Crystal record: Mn2Al5Ga (Pbam)

This crystal was derived from Mn2Zn5Ga (Pbam) by replacing Zn by Ag, then replacing Ag by Al.

How was it computed?
The geometry is from PBEsol (420 eV cutoff) under symmetry constraints. Values from the hybrid HSE06 and the machine-learned potential PET-OMat-S follow a separate relaxation.

Computing times, on virtual CPUs of a shared AMD EPYC server
Method | k-points | One run
PBEsol | 5×3×8 | 79 s on 1 CPU
r2SCAN | 5×3×8 | 81 s on 1 CPU
HSE06 | 5×3×8 | 1.8 min on 8 CPUs
PET-OMat-S | n/a | under 1 s on 1 CPU
PBEsol+DMFT (w2dynamics) | 10×6×4 | not given
One run is the wall time to compute the 16-atom cell from scratch, at fixed geometry with those k-points, plus any analysis of its bands, orbitals and charges, which differs between methods. DMFT's k-points and times are for primitive cells, which can have fewer atoms, and one run covers its bands and all the iterations of its loop.

The formation energy's elemental references include antiferromagnetic fcc Mn. HSE06 tends to make a metal's bands too wide and its moments too large, so a GGA is often nearer to measurement. The density of states is a broadened average over interpolated bands, and can be 20% or more from the value at the Fermi level itself. Bulk Mn2Al5Ga was computed with one antiparallel order, which can lower its symmetry. At its relaxed geometry under PBEsol, the parallel order ends about 20 meV per magnetic atom lower, so the moment, gap and stability given are not the ground state's.

Where are the atoms?
data_Mn2Al5Ga
_symmetry_space_group_name_H-M 'Pbam'
_symmetry_Int_Tables_number 55
_cell_length_a 5.413
_cell_length_b 10.806
_cell_length_c 3.809
_cell_angle_alpha 90
_cell_angle_beta 90
_cell_angle_gamma 90
loop_
_atom_site_label
_atom_site_fract_x
_atom_site_fract_y
_atom_site_fract_z
Mn1 0.2564 0.3812 0
Al1 0 0 0.5
Al2 0.2527 0.1289 0
Al3 0.0044 0.2505 0.5
Ga1 0 0.5 0.5

What does the calculation predict?
Formation energy (eV/atom): PBEsol gives −0.097, HSE06 gives −0.087, PET-OMat-S gives −0.152
Volume per atom (Å³): PBEsol gives 13.92, HSE06 gives 15.88, PET-OMat-S gives 14.52
Bulk modulus (GPa): PBEsol gives 107, PET-OMat-S gives 104
Density of states within 0.4 eV of E_F (states/eV per atom): PBEsol gives 0.56, HSE06 gives 0.30

It has no band gap in PBEsol. It has none in HSE06 either. Dynamical mean-field theory (PBEsol+DMFT in w2dynamics; U = 6 eV and J = 0.76 eV on Mn d) describes the paramagnet at 600 K. Such results depend on U and J. The paramagnet is a bad metal, in which d electrons of Mn scatter too strongly to form quasiparticles, so it has no mass enhancement. It has unscreened d moments of up to 2.1 μB.

What is known of its stability?
At 0 K, PBEsol finds no imaginary vibration at the zone centre.